Computed properties of BaSrTe2O8 (R-3)

BaSrTe2O8 was derived from BaSrSe2O8 (R-3) by replacing Se by Te.

r2SCAN: meta-GGA DFT (our DFT code), gave the structure
HSE06: hybrid DFT (our DFT code), relaxed for itself
PBEsol: plane-wave DFT (our DFT code), relaxed for itself

Computing times, on virtual CPUs of a shared AMD EPYC server
Method | k-points | One run
r2SCAN (our DFT code) | 6×6×6 | 65 s on 1 CPU
PBEsol (our DFT code) | 6×6×6 | 39 s on 1 CPU
r2SCAN+D3(BJ) (our DFT code) | 6×6×6 | 51 s on 1 CPU
MS-PBEl (VASP) | 6×6×6 | not given
HSE06 (our DFT code) | 3×3×3 | 53 s on 1 CPU
HISS+SOC (our DFT code) | 3×3×3 | 2.4 min on 4 CPUs
One run is the wall time to compute the 12-atom cell from scratch, at fixed geometry with those k-points, plus any analysis of its bands, orbitals and charges, which differs between methods. Semilocal runs correct the energies, forces and stresses of HSE06 (our DFT code) and HISS+SOC (our DFT code) for a coarse k-mesh, and a single run's time leaves them out.

A machine-learned potential finds that this structure, once disturbed, distorts and gains at least 39 meV per atom. Spin-orbit coupling is left out of the properties listed below, though the crystal holds Te. The HSE06 k-mesh is coarse, which can put its gap about 0.05 eV off.

The crystal is trigonal (R-3). Its primitive cell in extended XYZ format, in Å:
12
Lattice="-5.6039 0 0 2.802 -4.8531 0 2.802 1.6177 7.5165" pbc="T T T"
O 2.802 -1.618 7.496
O -2.802 -1.618 0.021
O -0.692 -1.6 5.186
O 0.692 -1.636 2.331
O 1.762 -3.454 5.186
O -1.762 0.219 2.331
O 1.732 0.201 5.186
O -1.732 -3.436 2.331
Te 0 -3.235 1.798
Te 0 0 5.719
Sr 2.802 -1.618 3.758
Ba 0 0 0

Sr has 6 O at 2.55 Å.

Band gap (eV): r2SCAN gives 3.24, HSE06 gives 4.55, PBEsol gives 2.52
Formation energy (eV/atom): r2SCAN gives −1.764, HSE06 gives −1.615, PBEsol gives −1.649
Volume per atom (Å³): r2SCAN gives 17.04, HSE06 gives 17.44, PBEsol gives 16.75
Bulk modulus (GPa): HSE06 gives 36, PBEsol gives 40
Harmonic-mean electron mass (m_e): r2SCAN gives 0.509, HSE06 gives 0.497, PBEsol gives 0.471

In r2SCAN the valence edge is mainly O p.

At 0 K, r2SCAN finds a vibration that is very soft or unstable.